Computed properties of SnCdZnO3 (Imm2)

SnCdZnO3 was modelled from MgCdZnO3 (Imm2; itself made from ZnO by substitution) by replacing Mg by Sn.

Method
VASP relaxed the cell in PBE, with PBE PAW potentials (O, Zn, Cd, Sn_d), a 520 eV cutoff, Gaussian smearing of 0.1 eV. A copy was also relaxed with the machine-learned potential MACE-MPA-0.

Computing times, on virtual CPUs of a shared server
Method | k-points | One run
PBE (VASP) | 10×10×10 | 3 min on 2 CPUs
r2SCAN+rVV10 (VASP) | 10×10×10 | 11 min on 6 CPUs
MACE-MPA-0 | n/a | under 1 s on 1 CPU
One run is the wall time to compute the 6-atom cell from scratch, at fixed geometry with those k-points, plus any analysis of its bands, orbitals and charges, which differs between methods.

A machine-learned potential finds that this structure, once disturbed, distorts and gains at least 37 meV per atom. The density of states is a broadened average over interpolated bands, and can be 20% or more from the value at the Fermi level itself.

Properties
Property | Method and value
Formation energy (eV/atom) | PBE gives −1.073
Volume per atom (Å³) | PBE gives 16.16, MACE-MPA-0 gives 16.04
Density of states at E_F (states/eV per atom) | PBE gives 0.13

It has no band gap in PBE, and the states at the Fermi level are mainly O p and Sn s.

Stability
At 0 K, MACE-MPA-0 finds it unstable, with imaginary vibration at the zone centre (down to 59i cm⁻¹).

Structure
The crystal is orthorhombic (Imm2). Its primitive cell in POSCAR format:
SnCdZnO3
1.0
-3.6135 0 0
0 -3.5619 0
1.8067 1.781 7.5316
O Sn Zn Cd
3 1 1 1
Direct
0.0808 0.5808 0.1616
0.7697 0.2697 0.5394
0.4011 0.9011 0.8021
0.6729 0.6729 0.3457
0.337 0.337 0.6741
0.9886 0.9886 0.9771